Relaxed structures from a DFT study of La on Y's site in Y2O3 (Ia-3)

They can include metastable forms and reference structures, such as a clean host or a free molecule. Learned potentials proposed many of the starting structures, and made any amorphous part.

A periodic cell (LaO96Y63), relaxed in r2SCAN:
160
Lattice="-10.6087 -10.6087 0 -10.6087 0 -10.6087 0 -10.6087 -10.6087" pbc="T T T"
O -12.171 -12.027 -20.082
O -14.878 -14.431 -19.834
O -17.29 -16.956 -19.725
Y -13.611 -15.923 -18.563
Y -12.953 -10.593 -18.53
Y -15.913 -13.263 -18.219
Y -10.622 -7.943 -18.206
O -17.291 -14.875 -17.411
O -14.545 -11.654 -17.392
O -9.237 -9.568 -17.42
O -16.957 -19.725 -17.289
O -14.876 -17.411 -17.291
O -11.654 -12.102 -17.266
O -19.726 -17.29 -16.956
O -14.418 -14.537 -16.953
O -12.102 -9.226 -16.929
Y -13.264 -18.219 -15.913
Y -15.913 -15.913 -15.913
Y -18.564 -13.611 -15.923
Y -13.262 -12.918 -15.902
Y -10.609 -10.61 -15.908
Y -7.961 -8.303 -15.916
O -14.431 -19.834 -14.877
O -17.412 -17.291 -14.875
O -12.098 -14.531 -14.869
O -9.112 -11.988 -14.87
O -14.421 -9.228 -14.869
O -11.655 -17.392 -14.544
O -16.954 -14.418 -14.537
O -14.869 -12.097 -14.531
O -9.565 -9.113 -14.536
O -11.651 -6.793 -14.53
O -14.537 -16.953 -14.418
O -19.834 -14.878 -14.43
O -9.228 -14.869 -14.421
O -11.984 -11.651 -14.409
O -6.687 -9.566 -14.424
Y -15.923 -18.563 -13.611
Y -10.606 -13.259 -13.602
Y -18.219 -15.912 -13.263
Y -12.919 -15.902 -13.261
Y -13.603 -10.605 -13.259
Y -8.301 -10.608 -13.261
Y -3.011 -10.596 -13.274
Y -12.915 -5.301 -13.256
Y -10.594 -18.53 -12.952
Y -15.903 -13.261 -12.918
Y -5.301 -13.256 -12.914
Y -10.609 -7.956 -12.917
O -12.027 -20.082 -12.17
O -9.227 -16.929 -12.102
O -14.532 -14.869 -12.098
O -17.266 -11.654 -12.102
O -6.682 -11.652 -12.104
O -11.987 -9.562 -12.1
O -9.23 -6.347 -12.106
O -11.651 -14.409 -11.984
O -20.082 -12.17 -12.027
O -9.563 -12.1 -11.986
O -14.871 -9.111 -11.988
O -4.289 -9.116 -11.99
O -6.349 -6.796 -11.989
O -11.649 -3.797 -11.981
O -12.102 -17.266 -11.654
O -17.393 -14.544 -11.654
O -6.794 -14.53 -11.65
O -14.41 -11.984 -11.651
O -9.117 -9.231 -11.654
O -12.104 -6.681 -11.652
O -3.798 -11.981 -11.649
Y -7.944 -18.206 -10.622
Y -10.61 -15.908 -10.608
Y -13.26 -13.602 -10.605
Y -18.531 -12.952 -10.593
Y -7.956 -12.917 -10.609
Y -15.909 -10.608 -10.61
Y -10.609 -10.609 -10.609
Y -5.309 -10.609 -10.607
Y -13.262 -8.3 -10.608
Y -2.687 -8.265 -10.624
Y -7.958 -7.615 -10.612
Y -10.607 -5.309 -10.609
Y -5.304 -5.304 -10.609
Y -13.274 -3.011 -10.595
O -9.114 -14.536 -9.564
O -12.101 -11.986 -9.562
O -17.42 -9.236 -9.569
O -6.808 -9.233 -9.566
O -14.424 -6.687 -9.567
O -3.825 -6.673 -9.563
O -9.116 -3.951 -9.562
O -9.569 -17.42 -9.236
O -14.869 -14.421 -9.228
O -16.929 -12.101 -9.226
O -6.348 -12.106 -9.229
O -11.655 -9.117 -9.231
O -1.136 -9.046 -9.19
O -9.567 -6.808 -9.233
O -11.988 -14.87 -9.111
O -9.231 -11.655 -9.117
O -14.536 -9.565 -9.113
O -3.952 -9.563 -9.115
O -6.686 -6.348 -9.12
O -11.991 -4.288 -9.116
O -9.191 -1.135 -9.046
Y -10.609 -13.261 -8.3
Y -15.917 -7.961 -8.303
Y -5.315 -7.956 -8.299
Y -10.624 -2.687 -8.265
Y -8.303 -15.916 -7.96
Y -12.917 -10.609 -7.956
Y -7.615 -10.611 -7.958
Y -8.299 -5.315 -7.956
Y -2.999 -5.304 -7.954
Y -18.207 -10.621 -7.943
Y -10.612 -7.958 -7.615
Y -5.295 -2.654 -7.606
O -14.531 -11.651 -6.793
O -9.234 -9.566 -6.807
O -11.99 -6.348 -6.796
O -1.384 -6.339 -6.787
O -6.681 -4.263 -6.799
O -9.567 -14.424 -6.687
O -11.653 -12.103 -6.681
O -6.349 -9.12 -6.686
O -4.264 -6.799 -6.68
O -9.563 -3.825 -6.673
O -6.797 -11.989 -6.348
O -12.106 -9.229 -6.347
O -9.12 -6.686 -6.348
O -3.806 -3.926 -6.342
O -6.787 -1.383 -6.34
Y -13.257 -12.914 -5.301
Y -10.609 -10.607 -5.309
Y -5.305 -10.608 -5.304
Y -7.956 -8.299 -5.315
Y -2.655 -7.606 -5.294
Y -10.609 -5.304 -5.304
Y -5.305 -5.304 -5.304
Y 0 -5.304 -5.304
Y -7.954 -2.998 -5.304
Y -5.305 0 -5.304
O -9.116 -11.991 -4.288
O -6.8 -6.68 -4.263
O -1.492 -3.927 -4.261
O -9.563 -9.115 -3.951
O -6.342 -3.806 -3.926
O -4.262 -1.492 -3.927
O -11.982 -11.649 -3.797
O -6.674 -9.562 -3.825
O -3.927 -6.342 -3.806
Y -10.596 -13.274 -3.011
Y -5.304 -7.954 -2.998
Y -8.266 -10.624 -2.686
Y -7.607 -5.294 -2.654
O -3.928 -4.261 -1.492
O -6.34 -6.787 -1.383
O -9.047 -9.19 -1.135
Y -5.305 -5.304 0
La 0 0 0.001

A periodic cell (LaO96Y63, charge -2), relaxed in r2SCAN:
160
Lattice="-10.6087 -10.6087 0 -10.6087 0 -10.6087 0 -10.6087 -10.6087" pbc="T T T"
O -12.194 -12.043 -19.971
O -14.894 -14.429 -19.841
O -17.298 -16.965 -19.729
Y -13.613 -15.894 -18.599
Y -12.968 -10.59 -18.528
Y -15.92 -13.277 -18.236
Y -10.625 -7.967 -18.235
O -17.303 -14.88 -17.406
O -14.558 -11.664 -17.386
O -9.242 -9.58 -17.411
O -16.964 -19.731 -17.298
O -14.88 -17.407 -17.303
O -11.65 -12.117 -17.231
O -19.73 -17.298 -16.964
O -14.423 -14.539 -16.955
O -12.097 -9.229 -16.92
Y -13.277 -18.236 -15.919
Y -15.921 -15.921 -15.921
Y -18.599 -13.613 -15.894
Y -13.269 -12.923 -15.909
Y -10.616 -10.616 -15.912
Y -7.959 -8.306 -15.924
Y -10.606 -5.288 -15.895
O -14.429 -19.84 -14.894
O -17.407 -17.303 -14.879
O -12.106 -14.532 -14.873
O -9.12 -11.998 -14.873
O -14.421 -9.238 -14.878
O -11.664 -17.387 -14.558
O -16.955 -14.423 -14.538
O -14.873 -12.107 -14.532
O -9.567 -9.12 -14.542
O -11.652 -6.806 -14.54
O -14.539 -16.955 -14.422
O -19.84 -14.895 -14.429
O -9.238 -14.878 -14.421
O -11.993 -11.656 -14.404
O -6.694 -9.575 -14.424
Y -15.894 -18.599 -13.613
Y -10.613 -13.266 -13.612
Y -18.236 -15.919 -13.277
Y -12.923 -15.909 -13.269
Y -13.612 -10.613 -13.265
Y -8.313 -10.619 -13.269
Y -12.908 -5.314 -13.265
Y -2.917 -10.743 -13.159
Y -10.59 -18.528 -12.968
Y -15.909 -13.269 -12.923
Y -5.314 -13.266 -12.907
Y -10.614 -7.97 -12.923
O -12.042 -19.972 -12.194
O -9.23 -16.92 -12.096
O -14.532 -14.873 -12.106
O -6.737 -11.66 -12.107
O -17.232 -11.65 -12.117
O -11.992 -9.587 -12.111
O -9.22 -6.389 -12.113
O -11.656 -14.404 -11.993
O -19.972 -12.194 -12.042
O -9.587 -12.111 -11.991
O -14.873 -9.12 -11.998
O -4.295 -9.141 -11.976
O -6.337 -6.812 -11.993
O -11.579 -3.982 -12.017
O -17.387 -14.559 -11.663
O -6.807 -14.541 -11.652
O -14.405 -11.993 -11.656
O -9.121 -9.247 -11.659
O -12.107 -6.737 -11.66
O -12.117 -17.232 -11.65
O -3.983 -12.017 -11.578
Y -13.158 -2.916 -10.743
Y -7.967 -18.236 -10.625
Y -10.617 -15.912 -10.616
Y -5.288 -15.894 -10.606
Y -13.266 -13.612 -10.613
Y -18.529 -12.968 -10.589
Y -7.97 -12.924 -10.613
Y -15.912 -10.617 -10.616
Y -10.616 -10.616 -10.616
Y -5.348 -10.606 -10.607
Y -13.27 -8.313 -10.618
Y -2.692 -8.259 -10.633
Y -7.955 -7.625 -10.62
Y -10.607 -5.348 -10.606
Y -5.308 -5.315 -10.62
O -9.12 -14.542 -9.566
O -12.112 -11.991 -9.586
O -17.411 -9.242 -9.58
O -14.425 -6.694 -9.575
O -3.833 -6.67 -9.561
O -9.106 -3.983 -9.564
O -6.841 -9.228 -9.545
O -9.58 -17.411 -9.242
O -14.879 -14.421 -9.238
O -16.921 -12.097 -9.229
O -6.389 -12.113 -9.22
O -11.659 -9.122 -9.247
O -1.185 -9.049 -9.192
O -9.545 -6.841 -9.228
O -11.998 -14.873 -9.12
O -9.247 -11.66 -9.121
O -14.542 -9.567 -9.12
O -3.983 -9.565 -9.105
O -6.685 -6.346 -9.127
O -11.976 -4.295 -9.141
O -9.193 -1.185 -9.049
Y -10.619 -13.27 -8.313
Y -15.924 -7.959 -8.306
Y -5.324 -7.96 -8.299
Y -10.633 -2.692 -8.259
Y -8.306 -15.924 -7.959
Y -18.236 -10.625 -7.967
Y -12.924 -10.613 -7.969
Y -7.625 -10.621 -7.955
Y -8.3 -5.323 -7.96
Y -3.003 -5.309 -7.958
Y -10.621 -7.955 -7.625
Y -5.304 -2.653 -7.61
O -14.541 -11.653 -6.806
O -9.229 -9.546 -6.841
O -11.993 -6.337 -6.811
O -1.387 -6.348 -6.799
O -6.685 -4.27 -6.802
O -9.576 -14.424 -6.694
O -11.661 -12.107 -6.736
O -6.347 -9.127 -6.685
O -4.27 -6.802 -6.685
O -9.561 -3.834 -6.67
O -12.113 -9.22 -6.388
O -3.821 -3.935 -6.363
O -6.812 -11.994 -6.337
O -9.127 -6.686 -6.346
O -6.799 -1.387 -6.348
Y -13.266 -12.908 -5.313
Y -15.895 -10.606 -5.288
Y -10.606 -10.608 -5.348
Y -5.315 -10.621 -5.308
Y -7.96 -8.3 -5.322
Y -2.653 -7.61 -5.304
Y -10.62 -5.308 -5.314
Y -5.302 -5.302 -5.301
Y -7.958 -3.003 -5.309
O -9.142 -11.977 -4.295
O -6.802 -6.685 -4.27
O -1.51 -3.917 -4.274
O -12.017 -11.579 -3.981
O -9.565 -9.107 -3.982
O -6.363 -3.821 -3.935
O -4.274 -1.511 -3.917
O -6.67 -9.562 -3.834
O -3.935 -6.363 -3.821
Y -5.309 -7.959 -3.002
Y -10.743 -13.159 -2.916
Y -8.259 -10.633 -2.692
Y -7.61 -5.304 -2.653
O -3.918 -4.273 -1.511
O -6.348 -6.799 -1.387
O -9.049 -9.192 -1.184
La -0.096 -0.095 -0.095

A periodic cell (LaO96Y63, charge -1, atomic moments summing to 0.5 μB), relaxed in r2SCAN:
160
Lattice="-10.6087 -10.6087 0 -10.6087 0 -10.6087 0 -10.6087 -10.6087" pbc="T T T"
O -12.195 -12.043 -20.001
O -14.87 -14.416 -19.848
O -17.291 -16.957 -19.727
Y -13.607 -15.903 -18.584
Y -12.957 -10.589 -18.527
Y -15.911 -13.267 -18.23
Y -10.623 -7.956 -18.224
O -17.294 -14.874 -17.406
O -14.55 -11.656 -17.387
O -9.236 -9.568 -17.416
O -16.957 -19.728 -17.29
O -14.874 -17.407 -17.293
O -11.648 -12.108 -17.242
O -19.728 -17.291 -16.956
O -14.419 -14.536 -16.956
O -12.096 -9.225 -16.925
Y -13.267 -18.23 -15.91
Y -15.914 -15.914 -15.914
Y -18.585 -13.607 -15.902
Y -13.265 -12.918 -15.905
Y -10.61 -10.611 -15.91
Y -7.957 -8.302 -15.917
Y -10.608 -5.291 -15.898
O -14.416 -19.848 -14.869
O -17.407 -17.294 -14.873
O -12.101 -14.53 -14.87
O -9.113 -11.991 -14.87
O -14.42 -9.23 -14.872
O -11.656 -17.388 -14.549
O -16.957 -14.419 -14.535
O -14.871 -12.101 -14.529
O -9.563 -9.115 -14.537
O -11.651 -6.8 -14.535
O -14.536 -16.957 -14.419
O -19.848 -14.87 -14.415
O -9.231 -14.873 -14.419
O -11.987 -11.65 -14.406
O -6.686 -9.569 -14.422
Y -15.903 -18.584 -13.606
Y -10.609 -13.261 -13.606
Y -18.231 -15.91 -13.266
Y -12.918 -15.905 -13.264
Y -13.607 -10.609 -13.26
Y -8.305 -10.61 -13.263
Y -12.908 -5.313 -13.257
Y -2.957 -10.676 -13.208
Y -10.589 -18.528 -12.956
Y -15.905 -13.265 -12.917
Y -5.313 -13.258 -12.907
Y -10.609 -7.962 -12.919
O -12.043 -20.002 -12.194
O -9.225 -16.926 -12.095
O -14.53 -14.871 -12.101
O -6.714 -11.654 -12.101
O -17.243 -11.648 -12.108
O -11.988 -9.573 -12.103
O -9.223 -6.369 -12.107
O -11.65 -14.407 -11.986
O -20.002 -12.195 -12.042
O -9.574 -12.104 -11.987
O -14.87 -9.113 -11.99
O -4.288 -9.13 -11.978
O -6.341 -6.802 -11.991
O -11.613 -3.913 -11.998
O -17.388 -14.55 -11.655
O -9.118 -9.237 -11.654
O -12.102 -6.714 -11.654
O -12.108 -17.243 -11.648
O -6.8 -14.536 -11.65
O -14.407 -11.987 -11.649
O -3.913 -11.999 -11.612
Y -13.208 -2.957 -10.675
Y -7.956 -18.225 -10.623
Y -10.611 -15.911 -10.609
Y -5.291 -15.899 -10.607
Y -13.261 -13.607 -10.608
Y -18.528 -12.957 -10.588
Y -7.962 -12.919 -10.608
Y -15.911 -10.61 -10.61
Y -10.611 -10.611 -10.61
Y -5.328 -10.606 -10.603
Y -13.264 -8.305 -10.609
Y -2.684 -8.262 -10.626
Y -7.953 -7.618 -10.614
Y -10.604 -5.328 -10.605
Y -5.305 -5.308 -10.612
O -9.115 -14.538 -9.562
O -12.104 -11.988 -9.573
O -17.416 -9.236 -9.567
O -6.823 -9.227 -9.551
O -14.423 -6.686 -9.569
O -3.826 -6.67 -9.56
O -9.107 -3.963 -9.559
O -9.567 -17.416 -9.235
O -14.873 -14.42 -9.23
O -16.926 -12.096 -9.224
O -6.369 -12.108 -9.222
O -11.654 -9.118 -9.236
O -1.149 -9.059 -9.199
O -9.552 -6.823 -9.227
O -11.991 -14.87 -9.112
O -9.237 -11.655 -9.117
O -14.538 -9.563 -9.114
O -3.963 -9.56 -9.106
O -6.683 -6.347 -9.119
O -11.98 -4.288 -9.13
O -9.2 -1.149 -9.058
Y -10.61 -13.264 -8.304
Y -15.918 -7.957 -8.302
Y -5.315 -7.957 -8.297
Y -10.627 -2.684 -8.261
Y -8.302 -15.918 -7.957
Y -18.225 -10.623 -7.955
Y -12.919 -10.608 -7.962
Y -7.618 -10.615 -7.952
Y -8.297 -5.315 -7.957
Y -2.999 -5.307 -7.954
Y -10.615 -7.953 -7.617
Y -5.302 -2.652 -7.606
O -14.536 -11.651 -6.799
O -9.228 -9.552 -6.823
O -11.992 -6.34 -6.801
O -1.381 -6.341 -6.792
O -6.681 -4.266 -6.797
O -9.569 -14.423 -6.685
O -11.655 -12.102 -6.714
O -6.347 -9.12 -6.682
O -4.266 -6.798 -6.68
O -9.561 -3.826 -6.67
O -12.108 -9.223 -6.367
O -3.813 -3.929 -6.353
O -6.802 -11.992 -6.34
O -9.12 -6.683 -6.346
O -6.792 -1.381 -6.341
Y -13.258 -12.908 -5.312
Y -10.606 -10.604 -5.327
Y -5.308 -10.613 -5.305
Y -7.957 -8.297 -5.314
Y -2.652 -7.607 -5.301
Y -10.613 -5.305 -5.307
Y -5.301 -5.301 -5.3
Y -7.955 -2.999 -5.306
Y -5.29 0.001 -5.29
O -9.13 -11.979 -4.288
O -6.798 -6.681 -4.265
O -1.508 -3.92 -4.261
O -9.56 -9.107 -3.962
O -11.999 -11.613 -3.912
O -6.354 -3.813 -3.928
O -4.261 -1.508 -3.92
O -6.67 -9.561 -3.825
O -3.929 -6.354 -3.812
Y -10.676 -13.208 -2.956
Y -5.306 -7.955 -2.998
Y -8.262 -10.627 -2.683
Y -7.607 -5.301 -2.651
O -3.921 -4.261 -1.507
O -6.341 -6.792 -1.38
O -9.059 -9.2 -1.148
La -0.087 -0.087 -0.086

A periodic cell (LaO48Y31), relaxed in HSE06:
80
Lattice="0 0 -10.6087 0 10.6087 0 10.6087 0 0" pbc="T T T"
Y 7.944 7.6 -10.594
Y 2.685 8.265 -10.599
O 3.792 1.373 -9.567
O 6.777 3.932 -9.564
O 1.493 6.658 -9.56
O 9.049 9.19 -9.472
O 9.469 1.556 -9.193
O 1.04 3.791 -9.239
O 6.34 6.784 -9.225
O 4.283 9.11 -9.227
O 6.657 1.05 -9.116
O 3.921 4.259 -9.127
O 9.222 6.324 -9.117
O 1.419 9.468 -9.051
Y 5.289 2.651 -8.303
Y 10.592 7.923 -8.269
Y 2.305 5.29 -7.961
Y 7.601 5.298 -7.954
Y 8.264 0.012 -7.926
Y 3.009 10.591 -7.948
Y 10.592 2.663 -7.601
Y 5.311 7.951 -7.606
O 1.374 1.042 -6.819
O 9.22 4.266 -6.789
O 3.925 6.342 -6.803
O 6.676 9.562 -6.781
O 4.259 1.485 -6.688
O 6.342 3.809 -6.684
O 1.046 6.779 -6.681
O 9.558 9.115 -6.66
O 1.483 3.921 -6.352
O 9.111 1.384 -6.328
O 6.798 6.681 -6.344
O 3.823 9.221 -6.345
Y -0.001 0.001 -5.308
Y 5.304 -0.001 -5.305
Y 2.649 2.308 -5.321
Y 7.951 3.004 -5.3
Y 5.302 5.303 -5.308
Y 10.607 5.305 -5.307
Y 2.656 7.604 -5.315
Y 7.958 8.301 -5.295
O 6.784 1.387 -4.269
O 3.807 3.927 -4.269
O 9.121 6.686 -4.262
O 1.495 9.226 -4.288
O 1.05 1.494 -3.952
O 9.561 3.829 -3.935
O 4.265 6.799 -3.93
O 6.35 9.122 -3.924
O 3.93 1.048 -3.831
O 6.682 4.267 -3.812
O 1.386 6.342 -3.827
O 9.234 9.566 -3.794
Y 5.297 2.658 -3.008
Y 0.015 7.945 -3.012
Y 7.599 0.017 -2.666
Y 3.004 5.311 -2.659
Y 8.302 5.317 -2.652
Y 2.342 10.593 -2.689
Y 0.011 2.687 -2.347
Y 5.316 7.958 -2.31
O 9.189 1.139 -1.559
O 1.383 4.283 -1.498
O 6.686 6.35 -1.489
O 3.949 9.557 -1.496
O 6.322 1.496 -1.384
O 4.264 3.822 -1.39
O 9.564 6.818 -1.376
O 1.138 9.05 -1.422
O 1.556 1.418 -1.14
O 9.114 3.95 -1.052
O 3.828 6.677 -1.05
O 6.815 9.236 -1.048
La -0.001 -0.001 -0.002
Y 7.921 2.344 -0.016
Y 2.663 3.008 -0.016
Y -0.001 5.305 -0.003
Y 5.304 5.304 -0.004
Y 5.303 10.607 -0.001

A periodic cell (LaO48Y31, charge -1, net moment 1 μB), relaxed in HSE06:
80
Lattice="0 0 -10.6087 0 10.6087 0 10.6087 0 0" pbc="T T T"
Y 5.282 0.008 -10.607
Y 0.001 5.289 -10.607
Y 2.682 8.265 -10.59
O 3.776 1.383 -9.555
O 6.776 3.939 -9.565
O 1.498 6.649 -9.556
O 9.023 9.181 -9.403
O 9.454 1.55 -9.206
O 1.053 3.783 -9.232
O 6.342 6.802 -9.237
O 4.268 9.123 -9.216
O 6.642 1.059 -9.11
O 3.922 4.266 -9.128
O 9.229 6.328 -9.13
O 1.402 9.461 -9.064
Y 5.285 2.656 -8.303
Y 10.589 7.927 -8.267
Y 2.305 5.292 -7.959
Y 7.601 5.319 -7.973
Y 2.99 10.593 -7.953
Y 8.258 0.024 -7.926
Y 10.586 2.662 -7.618
Y 5.307 7.955 -7.612
O 1.375 1.06 -6.832
O 9.218 4.278 -6.795
O 3.921 6.344 -6.798
O 6.668 9.567 -6.778
O 4.259 1.486 -6.686
O 6.337 3.816 -6.687
O 1.043 6.782 -6.676
O 9.565 9.118 -6.669
O 6.792 6.686 -6.354
O 9.116 1.399 -6.34
O 1.479 3.928 -6.349
O 3.813 9.225 -6.336
Y 0.001 0.008 -5.326
Y 5.313 0.003 -5.292
Y 2.649 2.312 -5.323
Y 7.948 3.002 -5.3
Y 5.303 5.31 -5.305
Y 10.604 5.322 -5.295
Y 2.635 7.609 -5.296
Y 7.957 8.316 -5.305
O 6.795 1.378 -4.266
O 3.809 3.928 -4.271
O 9.105 6.702 -4.259
O 1.478 9.236 -4.287
O 1.052 1.505 -3.966
O 9.56 3.836 -3.94
O 4.254 6.799 -3.929
O 6.349 9.112 -3.913
O 9.217 9.613 -3.906
O 3.932 1.05 -3.832
O 6.679 4.261 -3.816
O 1.372 6.349 -3.813
Y 5.313 2.642 -3.006
Y 10.54 8.016 -2.958
Y 2.995 5.314 -2.659
Y 8.309 5.31 -2.651
Y 2.341 10.595 -2.687
Y 7.65 10.546 -2.599
Y 0.017 2.688 -2.35
Y 5.303 7.964 -2.299
O 9.174 1.212 -1.585
O 1.392 4.275 -1.492
O 6.695 6.356 -1.503
O 3.939 9.572 -1.496
O 6.322 1.485 -1.378
O 4.271 3.82 -1.389
O 9.606 6.708 -1.391
O 1.206 9.029 -1.434
O 1.544 1.409 -1.154
O 9.112 3.946 -1.043
O 3.83 6.675 -1.048
O 6.701 9.224 -1.001
Y 8.009 7.657 -0.068
La 10.519 10.526 -0.089
Y 7.92 2.348 -0.019
Y 2.655 2.997 -0.022
Y 5.315 5.32 -0.003

A periodic cell (LaO48Y31, charge -2), relaxed in HSE06:
80
Lattice="0 0 -10.6087 0 10.6087 0 10.6087 0 0" pbc="T T T"
Y 5.271 0.009 -10.606
Y 0.004 5.272 -10.602
Y 5.332 5.327 -10.606
Y 2.683 8.26 -10.589
O 6.779 3.936 -9.56
O 1.509 6.636 -9.553
O 3.772 1.384 -9.543
O 9.028 9.181 -9.376
O 9.436 1.559 -9.2
O 1.067 3.772 -9.227
O 6.311 6.786 -9.213
O 4.26 9.126 -9.206
O 6.635 1.058 -9.102
O 3.927 4.262 -9.124
O 9.241 6.327 -9.137
O 1.41 9.437 -9.052
Y 5.288 2.656 -8.298
Y 10.589 7.923 -8.265
Y 2.312 5.289 -7.955
Y 7.605 5.336 -7.985
Y 2.986 10.588 -7.951
Y 8.26 0.022 -7.927
Y 10.587 2.66 -7.624
Y 5.306 7.954 -7.608
O 1.383 1.068 -6.839
O 9.225 4.284 -6.802
O 3.92 6.341 -6.788
O 6.668 9.567 -6.774
O 4.261 1.487 -6.683
O 6.34 3.823 -6.691
O 1.05 6.78 -6.675
O 9.573 9.113 -6.674
O 9.125 1.405 -6.35
O 1.486 3.928 -6.349
O 6.792 6.688 -6.35
O 3.808 9.226 -6.327
Y 0.008 0.005 -5.34
Y 5.326 0.005 -5.278
Y 2.655 2.313 -5.322
Y 7.953 3.003 -5.304
Y 0.004 5.333 -5.284
Y 5.31 5.311 -5.3
Y 2.625 7.605 -5.275
Y 7.959 8.325 -5.299
O 6.785 1.397 -4.299
O 3.822 3.92 -4.27
O 9.11 6.71 -4.265
O 1.472 9.242 -4.284
O 1.057 1.51 -3.975
O 9.204 9.659 -3.973
O 9.566 3.837 -3.942
O 4.26 6.793 -3.923
O 6.345 9.111 -3.901
O 3.935 1.051 -3.831
O 6.686 4.261 -3.818
O 1.397 6.311 -3.825
Y 5.335 2.625 -3.006
Y 10.465 8.075 -2.907
Y 3.001 5.307 -2.657
Y 8.323 5.312 -2.651
Y 2.344 10.59 -2.687
Y 7.703 10.466 -2.536
Y 0.021 2.684 -2.35
Y 5.31 7.96 -2.286
O 9.181 1.235 -1.582
O 1.404 4.261 -1.484
O 6.709 6.346 -1.5
O 3.936 9.574 -1.498
O 6.326 1.473 -1.369
O 4.283 3.809 -1.385
O 9.658 6.638 -1.406
O 1.235 9.028 -1.43
O 1.558 1.411 -1.174
O 9.112 3.937 -1.037
O 3.836 6.668 -1.044
O 6.637 9.204 -0.952
Y 8.074 7.704 -0.145
La 10.509 10.51 -0.101
Y 7.922 2.346 -0.021
Y 2.659 2.987 -0.023

A periodic cell (LaO48Y31, charge +1, net moment 1 μB), relaxed in HSE06:
80
Lattice="0 0 -10.6087 0 10.6087 0 10.6087 0 0" pbc="T T T"
Y 7.95 7.591 -10.594
Y 2.678 8.264 -10.593
O 3.89 1.376 -9.57
O 6.756 3.932 -9.573
O 1.5 6.648 -9.558
O 9.065 9.185 -9.458
O 9.255 1.587 -9.191
O 1.011 3.735 -9.246
O 6.345 6.784 -9.224
O 4.295 9.119 -9.241
O 6.776 1.075 -9.086
O 3.906 4.26 -9.12
O 9.234 6.319 -9.116
O 1.415 9.489 -9.07
Y 5.273 2.716 -8.282
Y 0.004 7.912 -8.27
Y 2.298 5.286 -7.951
Y 7.609 5.303 -7.953
Y 3.023 10.596 -7.955
Y 8.302 10.522 -7.833
Y 10.584 2.678 -7.565
Y 5.302 7.938 -7.609
O 1.369 1.04 -6.836
O 9.217 4.262 -6.778
O 3.921 6.33 -6.806
O 6.671 9.554 -6.785
O 4.264 1.49 -6.697
O 6.346 3.819 -6.683
O 1.05 6.77 -6.679
O 9.572 9.083 -6.635
O 1.464 3.909 -6.357
O 3.818 9.221 -6.357
O 9.127 1.364 -6.321
O 6.797 6.682 -6.346
Y 2.65 2.303 -5.325
Y 7.949 3.001 -5.293
Y 5.304 5.307 -5.304
Y 10.606 5.307 -5.3
Y 2.656 7.601 -5.313
Y 7.955 8.278 -5.271
Y 0.02 10.598 -5.292
Y 5.293 10.605 -5.304
O 6.778 1.382 -4.274
O 3.803 3.923 -4.277
O 9.127 6.686 -4.255
O 1.505 9.223 -4.271
O 1.058 1.488 -3.949
O 9.561 3.829 -3.934
O 4.268 6.797 -3.932
O 6.35 9.12 -3.927
O 3.925 1.043 -3.839
O 6.682 4.261 -3.811
O 1.386 6.339 -3.824
O 9.242 9.563 -3.788
Y 5.283 2.659 -3.022
Y 0.019 7.94 -3.008
Y 7.604 0.01 -2.685
Y 3.003 5.309 -2.661
Y 8.299 5.329 -2.665
Y 2.343 10.602 -2.686
Y 0.027 2.691 -2.36
Y 5.321 7.943 -2.32
O 9.19 1.155 -1.565
O 1.394 4.273 -1.489
O 6.685 6.349 -1.486
O 3.956 9.562 -1.494
O 6.307 1.486 -1.394
O 4.27 3.824 -1.389
O 9.571 6.817 -1.372
O 1.121 9.071 -1.407
O 1.549 1.405 -1.113
O 9.125 3.969 -1.075
O 3.823 6.687 -1.056
O 6.827 9.236 -1.049
Y 7.883 2.433 -0.147
Y 5.292 10.569 -0.06
Y 2.672 2.999 -0.023
Y 0.007 5.306 -0.006
Y 5.29 5.322 -0.006
La 10.589 10.585 -0.025

A periodic cell (LaO48Y31, charge +2), relaxed in HSE06:
80
Lattice="0 0 -10.6087 0 10.6087 0 10.6087 0 0" pbc="T T T"
Y 5.291 0.025 -10.606
Y 2.723 3.058 -10.601
Y 0.015 5.27 -10.593
Y 5.365 5.295 -10.603
Y 7.981 7.649 -10.592
Y 7.852 2.385 -10.516
Y 2.905 8.138 -10.381
La 0.228 0.23 -10.263
O 1.512 6.611 -9.56
O 3.782 1.365 -9.548
O 6.797 3.924 -9.525
O 9.151 9.266 -9.503
O 9.412 1.629 -9.162
O 1.048 3.757 -9.222
O 6.371 6.797 -9.218
O 4.383 9.112 -9.178
O 6.62 1.045 -9.112
O 3.956 4.277 -9.096
O 9.231 6.328 -9.13
O 1.534 9.376 -9.081
Y 5.28 2.658 -8.255
Y 10.603 7.894 -8.277
Y 2.317 5.273 -7.92
Y 7.62 5.306 -7.927
Y 3.067 10.591 -7.891
Y 8.247 10.607 -7.916
Y 5.336 7.915 -7.554
Y 10.587 2.705 -7.546
O 1.36 1.013 -6.888
O 9.225 4.285 -6.753
O 3.919 6.337 -6.772
O 6.673 9.554 -6.771
O 4.267 1.473 -6.663
O 6.354 3.796 -6.664
O 1.052 6.779 -6.663
O 9.564 9.105 -6.71
O 9.115 1.376 -6.331
O 1.488 3.92 -6.325
O 6.788 6.648 -6.341
O 3.823 9.213 -6.307
Y 7.934 8.282 -5.351
Y 2.676 2.325 -5.332
Y 7.96 2.992 -5.285
Y 0.012 5.311 -5.283
Y 5.306 5.284 -5.29
Y 2.648 7.602 -5.27
Y 5.306 10.597 -5.287
Y 10.588 10.599 -5.335
O 6.796 1.356 -4.249
O 3.823 3.904 -4.246
O 9.105 6.682 -4.242
O 1.464 9.213 -4.178
O 1.079 1.524 -4.004
O 9.125 9.531 -3.976
O 9.59 3.821 -3.92
O 4.26 6.774 -3.906
O 6.311 9.093 -3.912
O 3.938 1.04 -3.795
O 6.703 4.251 -3.795
O 1.364 6.366 -3.784
Y 10.469 7.966 -3.086
Y 5.336 2.653 -2.993
Y 2.312 0.091 -2.725
Y 3.018 5.306 -2.656
Y 7.568 10.513 -2.723
Y 8.315 5.274 -2.64
Y 0.132 2.724 -2.379
Y 5.29 7.918 -2.294
O 9.634 0.6 -1.791
O 10.56 10.043 -1.829
O 1.412 4.294 -1.49
O 6.729 6.356 -1.479
O 6.474 1.464 -1.389
O 4.328 3.81 -1.371
O 9.625 6.814 -1.369
O 3.69 9.474 -1.4
O 1.642 1.49 -1.13
O 9.157 3.779 -1.078
O 6.725 9.221 -1.053
O 3.875 6.631 -1.012
